Relaxed structures: Mg2ZnO3

Biaxial strain was applied to Mg2ZnO3 in the (001) plane. Positive strain is tensile. Indices refer to the conventional cell of the ordered crystal (C2/m). On the cubic axes of the simpler crystal in which Mg and Zn aren't told apart, (001) is of the type {210}. The atoms and the rest of the lattice relaxed, so that the only stress is the imposed one.

Mg2ZnO3 (C2/m), relaxed in PBEsol (VASP):
{"group": "C2/m", "cell": {"a": 9.477, "b": 4.23, "c": 5.983, "beta": 108.58}, "sites": [["Mg", "4i", 0.0031, 0.5, 0.2516], ["Mg", "4i", 0.1687, 0, 0.0846], ["O", "4i", 0.0017, 0, 0.2446], ["O", "4i", 0.164, 0.5, 0.5853], ["O", "4i", 0.1652, 0.5, 0.0791], ["Zn", "4i", 0.1657, 0, 0.5842]]}

Mg2ZnO3 (C2/m), -1% biaxial strain in the (001) plane, relaxed in PBEsol (VASP):
{"group": "C2/m", "cell": {"a": 9.382, "b": 4.187, "c": 6.01, "beta": 108.1}, "sites": [["Mg", "4i", 0.0032, 0.5, 0.2514], ["Mg", "4i", 0.1686, 0, 0.0844], ["O", "4i", 0.0013, 0, 0.2441], ["O", "4i", 0.1642, 0.5, 0.585], ["O", "4i", 0.1649, 0.5, 0.0784], ["Zn", "4i", 0.1655, 0, 0.5844]]}

Mg2ZnO3 (C2/m), -2% biaxial strain in the (001) plane, relaxed in PBEsol (VASP):
{"group": "C2/m", "cell": {"a": 9.288, "b": 4.145, "c": 6.042, "beta": 107.7}, "sites": [["Mg", "4i", 0.0032, 0.5, 0.2511], ["Mg", "4i", 0.1685, 0, 0.0842], ["O", "4i", 0.001, 0, 0.2436], ["O", "4i", 0.1643, 0.5, 0.5848], ["O", "4i", 0.1647, 0.5, 0.0778], ["Zn", "4i", 0.1654, 0, 0.5847]]}

Mg2ZnO3 (C2/m), -3% biaxial strain in the (001) plane, relaxed in PBEsol (VASP):
{"group": "C2/m", "cell": {"a": 9.193, "b": 4.103, "c": 6.078, "beta": 107.35}, "sites": [["Mg", "4i", 0.0033, 0.5, 0.2509], ["Mg", "4i", 0.1685, 0, 0.0839], ["O", "4i", 0.0008, 0, 0.243], ["O", "4i", 0.1643, 0.5, 0.5847], ["O", "4i", 0.1646, 0.5, 0.0773], ["Zn", "4i", 0.1653, 0, 0.5849]]}

Mg2ZnO3 (C2/m), -3% biaxial strain in the (001) plane, other dimensions held, relaxed in PBEsol (VASP):
{"group": "C2/m", "cell": {"a": 9.193, "b": 4.103, "c": 5.965, "beta": 108.06}, "sites": [["Mg", "4i", 0.0033, 0.5, 0.2511], ["Mg", "4i", 0.1686, 0, 0.0841], ["O", "4i", 0.0013, 0, 0.2432], ["O", "4i", 0.164, 0.5, 0.5852], ["O", "4i", 0.1647, 0.5, 0.0777], ["Zn", "4i", 0.1654, 0, 0.5847]]}
